YRuIrSi2 (I-4m2)

The starting structure is a calculated one from the Open Quantum Materials Database.

Structure relaxed by r2SCAN in our DFT code. Relaxed separately: PBEsol (our DFT code).

Computing times, on virtual CPUs of a shared Intel Xeon server
Method | k-points | One run
r2SCAN (our DFT code) | 9×9×9 | 86 s on 1 CPU
PBEsol (our DFT code) | 9×9×9 | 58 s on 1 CPU
SCAN+rVV10 (VASP) | 9×9×9 | not given
r2SCAN+SOC (our DFT code) | 9×9×9 | 2.8 min on 1 CPU
HSE06 (our DFT code) | 7×7×7 | 2.2 min on 2 CPUs
PBEsol+DMFT (w2dynamics) | 12×12×12 | not given
One run is the wall time to compute the 5-atom cell from scratch, at fixed geometry with those k-points, plus any analysis of its bands, orbitals and charges, which differs between methods. DMFT's k-points and times are for primitive cells, which can have fewer atoms, and one run covers its bands and all the iterations of its loop.

The plasma energy is the unscreened one, from the bands' slopes on the Fermi surface, which was sampled on a fine grid of its own, and not on the k-mesh. It is not the plasmon's energy, which is shifted by transitions between bands. Among metals that have been measured, Drude fits to optical data mostly come within 10% of such values for simple and noble metals. They are up to about 40% lower for transition metals and their compounds, and lower still for strongly correlated ones. The mean over directions is a root mean square. Spin-orbit coupling can matter with Ir: in tests on metals with 5d elements, it lowered the plasma energy by 5% typically and 17% at most. The resistivity is only the part that phonons cause in a perfect, ordered crystal, by the Boltzmann equation with harmonic phonons and no thermal expansion. In tests, half of 74 compounds measured 1.1 to 2 times r2SCAN's value, or 1.2 to 2.1 times PBEsol's, in part from their defects. A quarter measured more, carbides often several times as much, and a few about a third less than was computed. Spin-orbit coupling is left out, and can matter with Ir: in tests with Ta, W, Re, Ir and Pt, leaving it out put the resistivity 4 to 36% low. The mean over directions is the inverse of the mean conductivity, and is near a polycrystal's value.

The crystal is tetragonal (I-4m2). Its primitive cell in extended XYZ format, in Å:
5
Lattice="-4.1155 0 0 0 4.1155 0 2.0578 -2.0578 -4.8554" pbc="T T T"
Si -2.058 2.058 -1.239
Si 0 0 -3.616
Y 0 0 0
Ru 0 2.058 -2.428
Ir -2.058 0 -2.428

Property | Method and value
Formation energy (eV/atom) | r2SCAN gives −1.119, PBEsol gives −1.065
Volume per atom (Å³) | r2SCAN gives 16.45, PBEsol gives 16.19
Resistivity from phonons at 300 K (mean over directions), in μΩ cm | r2SCAN gives 10.9, PBEsol gives 10.6
Drude plasma energy (mean over directions), in eV | r2SCAN gives 4.99, PBEsol gives 4.94

It has no band gap in r2SCAN. It has none in HSE06 either. Dynamical mean-field theory (PBEsol+DMFT in w2dynamics; U = 4.7 eV and J = 0.62 eV on Ru d) describes the paramagnet at 600 K. Such results depend on U and J. The paramagnet is a Fermi liquid. It has a mass enhancement of 1.0 and no large unscreened d moment.

At 0 K, r2SCAN finds no imaginary vibration in a supercell of 320 atoms.